Relaxed structures: MnAl

In MnAl, one Al atom in 16 was replaced by Be or Re. All runs used one cell of 32 atoms, in which the atoms and the lattice relaxed.

Be substituting for Al in MnAl (Pm-3m), 1 in 16, spin-polarized, relaxed in r2SCAN:
{"group": "Fm-3m", "cell": {"a": 12.083}, "sites": [["Al", "4a", 0, 0, 0], ["Al", "8c", 0.25, 0.25, 0.25], ["Al", "24d", 0, 0.25, 0.25], ["Al", "24e", 0, 0, 0.2497], ["Be", "4b", 0, 0, 0.5], ["Mn", "32f", 0.1224, 0.1224, 0.3776], ["Mn", "32f", 0.1249, 0.1249, 0.1249]]}

Be substituting for Al in MnAl (Pm-3m), 1 in 16, spin-polarized, relaxed in PBEsol:
{"group": "Fm-3m", "cell": {"a": 11.609}, "sites": [["Al", "4a", 0, 0, 0], ["Al", "8c", 0.25, 0.25, 0.25], ["Al", "24d", 0, 0.25, 0.25], ["Al", "24e", 0, 0, 0.2473], ["Be", "4b", 0, 0, 0.5], ["Mn", "32f", 0.1211, 0.1211, 0.3789], ["Mn", "32f", 0.1251, 0.1251, 0.1251]]}

Be substituting for Al in MnAl (Pm-3m), 1 in 16, spin-polarized, relaxed in r2SCAN+rVV10:
{"group": "Fm-3m", "cell": {"a": 12.046}, "sites": [["Al", "4a", 0, 0, 0], ["Al", "8c", 0.25, 0.25, 0.25], ["Al", "24d", 0, 0.25, 0.25], ["Al", "24e", 0, 0, 0.2496], ["Be", "4b", 0, 0, 0.5], ["Mn", "32f", 0.1223, 0.1223, 0.3777], ["Mn", "32f", 0.125, 0.125, 0.125]]}

Be substituting for Al in MnAl (Pm-3m), 1 in 16, spin-polarized, relaxed in HISS:
{"group": "Fm-3m", "cell": {"a": 12.439}, "sites": [["Al", "4a", 0, 0, 0], ["Al", "8c", 0.25, 0.25, 0.25], ["Al", "24d", 0, 0.25, 0.25], ["Al", "24e", 0, 0, 0.2492], ["Be", "4b", 0, 0, 0.5], ["Mn", "32f", 0.122, 0.122, 0.378], ["Mn", "32f", 0.1249, 0.1249, 0.1249]]}

Be substituting for Al in MnAl (Pm-3m), 1 in 16, spin-polarized, relaxed in HSE06:
{"group": "Fm-3m", "cell": {"a": 12.373}, "sites": [["Al", "4a", 0, 0, 0], ["Al", "8c", 0.25, 0.25, 0.25], ["Al", "24d", 0, 0.25, 0.25], ["Al", "24e", 0, 0, 0.2492], ["Be", "4b", 0, 0, 0.5], ["Mn", "32f", 0.1218, 0.1218, 0.3782], ["Mn", "32f", 0.1248, 0.1248, 0.1248]]}

Re substituting for Al in MnAl (Pm-3m), 1 in 16, spin-polarized, relaxed in r2SCAN:
{"group": "Fm-3m", "cell": {"a": 12.145}, "sites": [["Al", "4a", 0, 0, 0], ["Al", "8c", 0.25, 0.25, 0.25], ["Al", "24d", 0, 0.25, 0.25], ["Al", "24e", 0, 0, 0.2554], ["Mn", "32f", 0.1232, 0.1232, 0.1232], ["Mn", "32f", 0.1266, 0.1266, 0.3734], ["Re", "4b", 0, 0, 0.5]]}

Re substituting for Al in MnAl (Pm-3m), 1 in 16, spin-polarized, relaxed in PBEsol:
{"group": "Fm-3m", "cell": {"a": 11.63}, "sites": [["Al", "4a", 0, 0, 0], ["Al", "8c", 0.25, 0.25, 0.25], ["Al", "24d", 0, 0.25, 0.25], ["Al", "24e", 0, 0, 0.2516], ["Mn", "32f", 0.1245, 0.1245, 0.3755], ["Mn", "32f", 0.1247, 0.1247, 0.1247], ["Re", "4b", 0, 0, 0.5]]}

Re substituting for Al in MnAl (Pm-3m), 1 in 16, spin-polarized, relaxed in r2SCAN+rVV10:
{"group": "Fm-3m", "cell": {"a": 12.11}, "sites": [["Al", "4a", 0, 0, 0], ["Al", "8c", 0.25, 0.25, 0.25], ["Al", "24d", 0, 0.25, 0.25], ["Al", "24e", 0, 0, 0.2553], ["Mn", "32f", 0.1232, 0.1232, 0.1232], ["Mn", "32f", 0.1266, 0.1266, 0.3734], ["Re", "4b", 0, 0, 0.5]]}

Re substituting for Al in MnAl (Pm-3m), 1 in 16, spin-polarized, relaxed in HISS:
{"group": "Fm-3m", "cell": {"a": 12.501}, "sites": [["Al", "4a", 0, 0, 0], ["Al", "8c", 0.25, 0.25, 0.25], ["Al", "24d", 0, 0.25, 0.25], ["Al", "24e", 0, 0, 0.2603], ["Mn", "32f", 0.124, 0.124, 0.124], ["Mn", "32f", 0.1269, 0.1269, 0.3731], ["Re", "4b", 0, 0, 0.5]]}

Re substituting for Al in MnAl (Pm-3m), 1 in 16, spin-polarized, relaxed in HSE06:
{"group": "Fm-3m", "cell": {"a": 12.413}, "sites": [["Al", "4a", 0, 0, 0], ["Al", "8c", 0.25, 0.25, 0.25], ["Al", "24d", 0, 0.25, 0.25], ["Al", "24e", 0, 0, 0.2588], ["Mn", "32f", 0.1239, 0.1239, 0.1239], ["Mn", "32f", 0.1269, 0.1269, 0.3731], ["Re", "4b", 0, 0, 0.5]]}
